Relaxed structures: GaAl6As5Sb2

In GaAl6As5Sb2, every Al atom was replaced by B or In. Each began in the structure of GaAl6As5Sb2, and the atoms and the lattice relaxed within its symmetry.

GaAl6As5Sb2 (R3m), relaxed in revPBE+D3(BJ) (CP2K):
{"group": "R3m", "cell": {"a": 4.077, "c": 70.023}, "sites": [["Al", "3a", 0, 0, 0.001], ["Al", "3a", 0, 0, 0.2885], ["Al", "3a", 0, 0, 0.4257], ["Al", "3a", 0, 0, 0.5697], ["Al", "3a", 0, 0, 0.7135], ["Al", "3a", 0, 0, 0.8572], ["As", "3a", 0, 0, 0.3909], ["As", "3a", 0, 0, 0.5348], ["As", "3a", 0, 0, 0.6786], ["As", "3a", 0, 0, 0.8223], ["As", "3a", 0, 0, 0.9661], ["Ga", "3a", 0, 0, 0.1441], ["Sb", "3a", 0, 0, 0.1067], ["Sb", "3a", 0, 0, 0.251]]}

GaB6As5Sb2 (R3m), relaxed in revPBE+D3(BJ) (CP2K):
{"group": "R3m", "cell": {"a": 3.53, "c": 61.26}, "sites": [["As", "3a", 0, 0, 0.3879], ["As", "3a", 0, 0, 0.5389], ["As", "3a", 0, 0, 0.6771], ["As", "3a", 0, 0, 0.8281], ["As", "3a", 0, 0, 0.9663], ["B", "3a", 0, 0, 0.2891], ["B", "3a", 0, 0, 0.4212], ["B", "3a", 0, 0, 0.5723], ["B", "3a", 0, 0, 0.7107], ["B", "3a", 0, 0, 0.8617], ["B", "3a", 0, 0, 0], ["Ga", "3a", 0, 0, 0.1433], ["Sb", "3a", 0, 0, 0.1011], ["Sb", "3a", 0, 0, 0.2522]]}

GaIn6As5Sb2 (R3m), relaxed in PBEsol (VASP):
{"group": "R3m", "cell": {"a": 4.354, "c": 74.836}, "sites": [["As", "3a", 0, 0, 0.3925], ["As", "3a", 0, 0, 0.5336], ["As", "3a", 0, 0, 0.6792], ["As", "3a", 0, 0, 0.82], ["As", "3a", 0, 0, 0.9659], ["Ga", "3a", 0, 0, 0.1445], ["In", "3a", 0, 0, 0.0012], ["In", "3a", 0, 0, 0.2878], ["In", "3a", 0, 0, 0.4276], ["In", "3a", 0, 0, 0.5686], ["In", "3a", 0, 0, 0.7145], ["In", "3a", 0, 0, 0.8554], ["Sb", "3a", 0, 0, 0.1091], ["Sb", "3a", 0, 0, 0.2502]]}

GaIn6As5Sb2 (R3m), relaxed in revPBE+D3(BJ) (CP2K):
{"group": "R3m", "cell": {"a": 4.356, "c": 74.934}, "sites": [["As", "3a", 0, 0, 0.0341], ["As", "3a", 0, 0, 0.1801], ["As", "3a", 0, 0, 0.3208], ["As", "3a", 0, 0, 0.4665], ["As", "3a", 0, 0, 0.6075], ["Ga", "3a", 0, 0, 0.8554], ["In", "3a", 0, 0, 0.1447], ["In", "3a", 0, 0, 0.2855], ["In", "3a", 0, 0, 0.4315], ["In", "3a", 0, 0, 0.5724], ["In", "3a", 0, 0, 0.7122], ["In", "3a", 0, 0, 0.9988], ["Sb", "3a", 0, 0, 0.7498], ["Sb", "3a", 0, 0, 0.8908]]}
